Crystal record: HgSbP (Cm)

This crystal was derived from HgAsP (R3m) by replacing As by Sb.

Method
r2SCAN+D3(BJ): meta-GGA DFT (our DFT code), gave the structure
rVV10: plane-wave DFT (our DFT code), relaxed for itself
LDA: plane-wave DFT (GPAW), at the r2SCAN+D3(BJ) geometry

Computing times, on virtual CPUs of a shared Intel Xeon server
Method | k-points | One run
r2SCAN+D3(BJ) (our DFT code) | 12×12×6 | 3.8 min on 1 CPU
r2SCAN+D3(BJ) (VASP) | 12×12×6 | not given
rVV10 (our DFT code) | 12×12×6 | 2.7 min on 1 CPU
LDA (GPAW) | 12×12×6 | not given
r2SCAN (our DFT code) | 12×12×6 | 3.8 min on 1 CPU
r2SCAN-L (VASP) | 12×12×6 | not given
HSE12s (our DFT code) | 10×10×5 | 2.6 min on 4 CPUs
HSE06+D3(BJ) (VASP) | 10×10×6 | not given
One run is the wall time to compute the 3-atom cell from scratch, at fixed geometry with those k-points, plus any analysis of its bands, orbitals and charges, which differs between methods. HSE06+D3(BJ) (VASP) takes its exact exchange from every second k-point along each axis.

To within 0.02 Å, the relaxed crystal has the higher symmetry R3m. In a test of crystals so near a higher symmetry, about one in twenty had stopped over 1 meV per atom short of its minimum. The formation energy's elemental references include orthorhombic P. The density of states is a broadened average over interpolated bands, and can be 20% or more from the value at the Fermi level itself.

Structure
data_HgSbP
_symmetry_space_group_name_H-M 'Cm'
_symmetry_Int_Tables_number 8
_cell_length_a 6.397
_cell_length_b 3.693
_cell_length_c 7.457
_cell_angle_alpha 90
_cell_angle_beta 106.57
_cell_angle_gamma 90
loop_
_atom_site_label
_atom_site_fract_x
_atom_site_fract_y
_atom_site_fract_z
P1 0.7933 0 0.3795
Sb1 0.5265 0 0.5795
Hg1 0.0031 0 0.0097

Stability
At 0 K, r2SCAN+D3(BJ) finds no imaginary vibration at the zone centre. In r2SCAN+D3(BJ) it is unstable against its elements.

Properties
Property | Method and value
Formation energy (eV/atom) | r2SCAN+D3(BJ) gives 0.127, rVV10 gives 0.105
Volume per atom (Å³) | r2SCAN+D3(BJ) gives 28.14, rVV10 gives 29.27
Bulk modulus (GPa) | rVV10 gives 21
Density of states at E_F (states/eV per atom) | r2SCAN+D3(BJ) gives 0.08, rVV10 gives 0.13, LDA gives 0.14

It has no band gap in r2SCAN+D3(BJ). It has none in HSE12s or HSE06+D3(BJ) either. Local-orbital LDA in the program CP2K has no result, as it relaxes the parent to another structure. The hybrid HSE06+D3(BJ) in our DFT code has no result, as it relaxes the parent to another structure.